Relaxed structures: PdPtGe

Films of PdPtGe with (100) faces were cut to different thicknesses. Each has the bulk's composition, and bare surfaces. Indices refer to the conventional cell of the ordered crystal (I-4m2). On the cubic axes of the simpler crystal in which Pd and Pt aren't told apart, (100) is of the type {110}. The in-plane lattice was held at the bulk's, and all atoms relaxed.

PdPtGe (I-4m2), relaxed in r2SCAN:
{"group": "I-4m2", "cell": {"a": 3.997, "c": 6.194}, "sites": [["Ge", "2a", 0, 0, 0], ["Pd", "2c", 0, 0.5, 0.25], ["Pt", "2d", 0, 0.5, 0.75]]}

The (100) surface of PdPtGe (I-4m2), 4.0 Å film, relaxed in r2SCAN:
6
Lattice="6.194 0 0 0 3.9971 0 0 0 14.9869" pbc="T T F"
Pd 4.55 0 6.436
Ge 3.06 1.999 6.499
Pt 1.681 0 6.674
Pt 4.778 1.999 8.312
Ge 6.157 0 8.488
Pd 1.453 1.999 8.551

The (100) surface of PdPtGe (I-4m2), 4.0 Å film, relaxed in PBEsol:
6
Lattice="6.1729 0 0 0 3.974 0 0 0 14.9869" pbc="T T F"
Pd 4.536 0 6.468
Ge 3.057 1.987 6.479
Pt 1.666 0 6.663
Pt 4.753 1.987 8.324
Ge 6.143 0 8.508
Pd 1.45 1.987 8.519

The (100) surface of PdPtGe (I-4m2), 6.0 Å film, relaxed in r2SCAN:
9
Lattice="6.194 0 0 0 3.9971 0 0 0 16.9738" pbc="T T F"
Ge 3.081 1.999 6.451
Pt 1.711 0 6.641
Pd 4.554 0 6.552
Ge 6.171 0 8.487
Pd 1.468 1.999 8.487
Pt 4.64 1.999 8.487
Pt 1.711 0 10.333
Pd 4.554 0 10.422
Ge 3.081 1.999 10.523

The (100) surface of PdPtGe (I-4m2), 6.0 Å film, relaxed in PBEsol:
9
Lattice="6.1729 0 0 0 3.974 0 0 0 16.9738" pbc="T T F"
Ge 3.075 1.987 6.449
Pt 1.698 0 6.648
Pd 4.534 0 6.571
Ge 6.151 0 8.487
Pd 1.476 1.987 8.487
Pt 4.621 1.987 8.487
Pt 1.698 0 10.326
Pd 4.534 0 10.403
Ge 3.075 1.987 10.525

The (100) surface of PdPtGe (I-4m2), 7.9 Å film, relaxed in r2SCAN:
12
Lattice="6.194 0 0 0 3.9971 0 0 0 18.9608" pbc="T T F"
Ge 3.089 1.999 6.415
Pd 4.559 0 6.499
Pt 1.723 0 6.644
Ge 6.168 0 8.407
Pt 4.623 1.999 8.474
Pd 1.518 1.999 8.55
Pd 4.615 0 10.411
Pt 1.526 0 10.487
Ge 3.071 1.999 10.553
Pt 4.82 1.999 12.317
Ge 6.186 0 12.546
Pd 1.462 1.999 12.462

The (100) surface of PdPtGe (I-4m2), 7.9 Å film, relaxed in PBEsol:
12
Lattice="6.1729 0 0 0 3.974 0 0 0 18.9608" pbc="T T F"
Ge 3.082 1.987 6.414
Pd 4.539 0 6.531
Pt 1.709 0 6.651
Ge 6.15 0 8.42
Pd 1.523 1.987 8.546
Pt 4.603 1.987 8.484
Pd 4.609 0 10.414
Pt 1.516 0 10.476
Ge 3.063 1.987 10.541
Pt 4.795 1.987 12.31
Pd 1.453 1.987 12.43
Ge 6.168 0 12.547

The (100) surface of PdPtGe (I-4m2), 9.9 Å film, relaxed in r2SCAN:
15
Lattice="6.194 0 0 0 3.9971 0 0 0 20.9477" pbc="T T F"
Ge 3.089 1.999 6.379
Pd 4.552 0 6.5
Pt 1.721 0 6.619
Ge 6.175 0 8.387
Pd 1.521 1.999 8.509
Pt 4.634 1.999 8.461
Pt 1.511 0 10.474
Pd 4.669 0 10.474
Ge 3.088 1.999 10.474
Pd 1.521 1.999 12.438
Pt 4.634 1.999 12.487
Ge 6.175 0 12.56
Pt 1.721 0 14.329
Pd 4.552 0 14.448
Ge 3.089 1.999 14.569

The (100) surface of PdPtGe (I-4m2), 9.9 Å film, relaxed in PBEsol:
15
Lattice="6.1729 0 0 0 3.974 0 0 0 20.9477" pbc="T T F"
Ge 3.082 1.987 6.387
Pd 4.533 0 6.536
Pt 1.71 0 6.636
Ge 6.156 0 8.407
Pd 1.523 1.987 8.517
Pt 4.614 1.987 8.475
Pt 1.502 0 10.474
Pd 4.654 0 10.474
Ge 3.077 1.987 10.474
Pd 1.523 1.987 12.431
Ge 6.156 0 12.54
Pt 4.614 1.987 12.472
Pt 1.71 0 14.311
Pd 4.533 0 14.412
Ge 3.082 1.987 14.561
